BaMg2Ti2O7 (Cmm2)

This crystal was built from SrMg2Ti2O7 (Imm2) by rearranging the Mg and Ti atoms into a pattern of space group Cm, then replacing Sr by Ba.

Structure relaxed by HSE06 in the program VASP. Also run on that structure: mBJ (VASP). Relaxed separately: r2SCAN (VASP) and the machine-learned potential SevenNet-l3i5.

Computing times, on virtual CPUs of a shared AMD EPYC server
Method | k-points | One run
HSE06 (VASP) | 2×2×2 | 17 min on 16 CPUs
r2SCAN (VASP) | 4×4×4 | 3.8 min on 8 CPUs
mBJ (VASP) | 4×4×4 | 36 min on 4 CPUs
r2SCANh (VASP) | 2×2×2 | 8.2 min on 16 CPUs
SevenNet-l3i5 | n/a | 1.9 s on 1 CPU
One run is the wall time to compute the 24-atom cell from scratch, at fixed geometry with those k-points, plus any analysis of its bands, orbitals and charges, which differs between methods. Semilocal runs correct the energies, forces and stresses of HSE06 (VASP) for a coarse k-mesh, and a single run's time leaves them out.

The HSE06 k-mesh is coarse, which can put its gap about 0.1 eV off.

Property | HSE06 | r2SCAN | SevenNet-l3i5 | mBJ
Band gap (eV) | 2.46 | 1.17 | n/a | 1.88
Formation energy (eV/atom) | −3.052 | −3.216 | −2.882 | n/a
Volume per atom (Å³) | 11.58 | 11.62 | 12.00 | n/a

In HSE06 the gap is direct in this ordered cell; the valence edge is mainly O p; the conduction edge is mainly Ti d.

At 0 K, SevenNet-l3i5 finds it unstable, with imaginary vibration at the zone centre (down to 102i cm⁻¹).

data_BaMg2Ti2O7
_symmetry_space_group_name_H-M 'Cmm2'
_symmetry_Int_Tables_number 35
_cell_length_a 5.82
_cell_length_b 16.389
_cell_length_c 5.829
_cell_angle_alpha 90
_cell_angle_beta 90
_cell_angle_gamma 90
loop_
_atom_site_label
_atom_site_fract_x
_atom_site_fract_y
_atom_site_fract_z
O1 0 0 0.0371
O2 0 0.5 0.4985
O3 0.235 0.1254 0.79
O4 0.2371 0.1357 0.2628
O5 0 0.2432 0.0338
O6 0 0.2606 0.5099
Mg1 0.25 0.25 0.7716
Ti1 0.25 0.25 0.2751
Ti2 0 0.1158 0.0005
Mg2 0 0.3862 0.5317
Ba1 0 0.5 0.0335
Ba2 0 0 0.513